Tetragonal Sm4SbSe3 from first principles

This crystal was derived from La4SbSe3 (I4/mmm) by replacing La by Sm.

How was it computed?
Structure relaxed by PBEsol in a DFT program. Relaxed separately: the hybrid HSE06 and the machine-learned potential PET-OMat-S.

Computing times, on virtual CPUs of a shared AMD EPYC server
Method | k-points | One run
PBEsol | 9×9×9 | 64 s on 16 CPUs
r2SCAN | 9×9×9 | 94 s on 12 CPUs
HSE06 | 7×7×7 | 34 min on 16 CPUs
PET-OMat-S | n/a | under 1 s on 1 CPU
One run is the wall time to compute the 8-atom cell from scratch, at fixed geometry with those k-points, plus any analysis of its bands, orbitals and charges, which differs between methods.

PBEsol: Without U the 4f levels lie too near the Fermi level. HSE06: An open 4f shell can settle in one of several states, which need not be the lowest. HSE06 tends to make a metal's bands too wide and its moments too large, so a GGA is often nearer to measurement. The density of states is a broadened average over interpolated bands, and can be 20% or more from the value at the Fermi level itself. The spins were started parallel, and another order may lie lower.

What does the calculation predict?
Property | PBEsol | HSE06 | PET-OMat-S
Formation energy (eV/atom) | −1.804 | n/a | −1.642
Spin moment per atom (μB) | 2.87 | 2.87 | n/a
Volume per atom (Å³) | 27.84 | 30.07 | 27.25
Bulk modulus (GPa) | n/a | n/a | 68
Density of states at E_F (states/eV per atom) | 4.84 | 1.28 | n/a

It has no band gap in PBEsol, and the states at the Fermi level are mainly Sm f. It has none in HSE06 either.

What is known of its stability?
At 0 K, PET-OMat-S finds no imaginary vibration in a supercell of 64 atoms.

Where are the atoms?
The crystal is tetragonal (I4/mmm). Its primitive cell in POSCAR format:
Sm4SbSe3
1.0
-3.0333 3.0333 6.0511
3.0333 -3.0333 6.0511
3.0333 3.0333 -6.0511
Se Sb Sm
3 1 4
Direct
0.5 0.5 0
0.75 0.25 0.5
0.25 0.75 0.5
0 0 0
0.5 0 0.5
0 0.5 0.5
0.2563 0.2563 0
0.7437 0.7437 0